Relaxed structures: LuVO4

In LuVO4, a fraction x of the Lu atoms was replaced by Bi. Every composition used one cell of 12 atoms with 2 of these sites, and the atoms and the lattice relaxed.

LuBiV2O8 (I-4), relaxed in r2SCAN (VASP):
{"group": "I-4", "cell": {"a": 5.056, "c": 11.321}, "sites": [["Bi", "2d", 0, 0.5, 0.75], ["Lu", "2b", 0, 0, 0.5], ["O", "8g", 0.1365, 0.7529, 0.3329], ["O", "8g", 0.1527, 0.2525, 0.923], ["V", "2a", 0, 0, 0], ["V", "2c", 0, 0.5, 0.25]]}
